CsRbLi4AsP (Pmm2)

This crystal was derived from CsRbLi4As2 (Pmm2) by replacing 50% of the As by P in an ordered pattern.

We optimised the atoms and lattice with plane-wave HSE06 in our DFT code, keeping the symmetry. For comparison we relaxed it with r2SCAN (our DFT code) and rVV10+SOC (our DFT code).

Computing times, on virtual CPUs of a shared AMD EPYC server
Method | k-points | One run
HSE06 (our DFT code) | 5×4×4 | 78 s on 2 CPUs
r2SCAN (our DFT code) | 5×4×4 | 56 s on 1 CPU
rVV10+SOC (our DFT code) | 5×4×4 | 74 s on 1 CPU
MVS (VASP) | 5×4×4 | not given
rSCAN (GPAW) | 5×4×4 | not given
DD-r2SCANH (our DFT code) | 3×2×2 | 58 s on 1 CPU
One run is the wall time to compute the 8-atom cell from scratch, at fixed geometry with those k-points, plus any analysis of its bands, orbitals and charges, which differs between methods. One run of DD-r2SCANH (our DFT code) leaves out the run for its permittivity.

The formation energy's elemental references include orthorhombic P.

Band gap (eV): HSE06 gives 1.34, r2SCAN gives 1.11, rVV10+SOC gives 0.57
Formation energy (eV/atom): HSE06 gives −0.624, r2SCAN gives −0.679, rVV10+SOC gives −0.610
Volume per atom (Å³): HSE06 gives 25.10, r2SCAN gives 25.22, rVV10+SOC gives 25.16
Bulk modulus (GPa): rVV10+SOC gives 21
Harmonic-mean electron mass (m_e): r2SCAN gives 0.285, rVV10+SOC gives 0.231
Shear modulus (GPa): rVV10+SOC gives 12

In HSE06 the gap is direct. The hybrid DD-r2SCANH in our DFT code disagrees on the band gap, giving 1.94 eV. Local-orbital PBEsol+D3(BJ) in the program SIESTA disagrees on the volume per atom, giving 22.96 Å³.

At 0 K, HSE06 finds no imaginary vibration at the zone centre.

The crystal is orthorhombic (Pmm2). Its primitive cell in POSCAR format:
CsRbLi4AsP
1.0
4.4074 0 0
0 6.9273 0
0 0 6.577
Li P As Rb Cs
4 1 1 1 1
Direct
0 0.1905 0.5203
0 0.8095 0.5203
0.5 0.3191 0.6777
0.5 0.6809 0.6777
0 0.5 0.7237
0.5 0 0.4676
0.5 0.5 0.1909
0 0 0.0011